Tetragonal Mg5Pd4Ni from first principles

The starting structure is a calculated one from the Alexandria database (agm003644346).

Method
r2SCAN: meta-GGA DFT (our DFT code), gave the structure
PBEsol: plane-wave DFT (our DFT code), relaxed for itself
MACE-MPA-0: machine-learned potential, relaxed for itself

Computing times, on virtual CPUs of a shared AMD EPYC server
Method | k-points | One run
r2SCAN (our DFT code) | 11×11×2 | 72 s on 1 CPU
r2SCAN (VASP) | 11×11×2 | not given
PBEsol (our DFT code) | 11×11×2 | 46 s on 1 CPU
r2SCAN (our DFT code, second run) | 11×11×2 | 46 s on 1 CPU
HSE06 (our DFT code) | 10×10×2 | 1.7 min on 6 CPUs
HISS (our DFT code) | 10×10×2 | 84 s on 6 CPUs
MACE-MPA-0 | n/a | under 1 s on 1 CPU
One run is the wall time to compute the 10-atom cell from scratch, at fixed geometry with those k-points, plus any analysis of its bands, orbitals and charges, which differs between methods.

The properties listed below are for a state with no moment on Ni. The density of states is a broadened average over interpolated bands, and can be 20% or more from the value at the Fermi level itself.

Structure
{"space_group": "P4/mmm (No. 123)", "abc_angstrom": [3.037, 3.037, 16.583], "angles": [90, 90, 90], "sites": [["Mg", "1a", 0, 0, 0], ["Mg", "2g", 0, 0, 0.2045], ["Mg", "2g", 0, 0, 0.4073], ["Ni", "1d", 0.5, 0.5, 0.5], ["Pd", "2h", 0.5, 0.5, 0.1025], ["Pd", "2h", 0.5, 0.5, 0.3065]]}

Properties
Property | r2SCAN | PBEsol | MACE-MPA-0
Formation energy (eV/atom) | −0.592 | −0.578 | −0.617
Volume per atom (Å³) | 15.29 | 15.13 | 15.70
Bulk modulus (GPa) | n/a | 104 | 87
Density of states at E_F (states/eV per atom) | 0.31 | 0.30 | n/a
Highest phonon at Γ (cm⁻¹) | n/a | 305 | 289

It has no band gap in r2SCAN. It has none in HSE06 or HISS either. With 15×15×3 k-points in place of 11×11×2, r2SCAN gives a density of states at E_F of 0.34 states/eV per atom. The force field EAM has no result, as it relaxes the parent to another structure.

Stability
At 0 K, PBEsol finds no imaginary vibration at the zone centre.